Relaxed structures: SiO2

Biaxial strain was applied to SiO2 in the (11-20) plane. Positive strain is tensile. The atoms and the rest of the lattice relaxed, so that the only stress is the imposed one.

SiO2 (P63/mmc), unstable to distortion according to a learned potential, relaxed in PBE (GPAW):
{"group": "P6_3/mmc", "cell": {"a": 5.306, "c": 8.66}, "sites": [["O", "2c", "1/3", "2/3", 0.25], ["O", "6g", 0, 0.5, 0], ["Si", "4f", "1/3", "2/3", 0.0624]]}

SiO2 (P63/mmc), -1% biaxial strain in the (11-20) plane, relaxed in PBE (GPAW):
{"group": "Cmcm", "cell": {"a": 5.359, "b": 9.098, "c": 8.573}, "sites": [["O", "4b", 0, 0.5, 0], ["O", "4c", 0, 0.3305, 0.75], ["O", "8d", 0.25, 0.25, 0], ["Si", "8f", 0, 0.332, 0.5616]]}

SiO2 (P63/mmc), -2% biaxial strain in the (11-20) plane, relaxed in PBE (GPAW):
{"group": "Cmcm", "cell": {"a": 5.414, "b": 9.006, "c": 8.487}, "sites": [["O", "4b", 0, 0.5, 0], ["O", "4c", 0, 0.3272, 0.75], ["O", "8d", 0.25, 0.25, 0], ["Si", "8f", 0, 0.3305, 0.5606]]}

SiO2 (P63/mmc), -3% biaxial strain in the (11-20) plane, relaxed in PBE (GPAW):
{"group": "Cmcm", "cell": {"a": 5.472, "b": 8.914, "c": 8.4}, "sites": [["O", "4b", 0, 0.5, 0], ["O", "4c", 0, 0.3232, 0.75], ["O", "8d", 0.25, 0.25, 0], ["Si", "8f", 0, 0.3289, 0.5596]]}

SiO2 (P63/mmc), -3% biaxial strain in the (11-20) plane, other dimensions held, relaxed in PBE (GPAW):
{"group": "Cmcm", "cell": {"a": 5.306, "b": 8.914, "c": 8.4}, "sites": [["O", "4b", 0, 0.5, 0], ["O", "4c", 0, 0.328, 0.75], ["O", "8d", 0.25, 0.25, 0], ["Si", "8f", 0, 0.3311, 0.561]]}
